Relaxed structures: WMoSeTe3

In WMoSeTe3, every W atom was replaced by V, Hf or Ta. Each began in the structure of WMoSeTe3, and the atoms and the lattice relaxed within its symmetry.

VMoSeTe3 (P-3m1), held on the lattice of WMoSeTe3, spin-polarized, relaxed in rev-vdW-DF2 (VASP):
{"group": "P-3m1", "cell": {"a": 3.478, "c": 27.684}, "sites": [["Mo", "2d", "1/3", "2/3", 0.3858], ["Se", "2d", "1/3", "2/3", 0.5566], ["Te", "2d", "1/3", "2/3", 0.063], ["Te", "2d", "1/3", "2/3", 0.1917], ["Te", "2d", "1/3", "2/3", 0.6814], ["V", "2d", "1/3", "2/3", 0.8727]]}
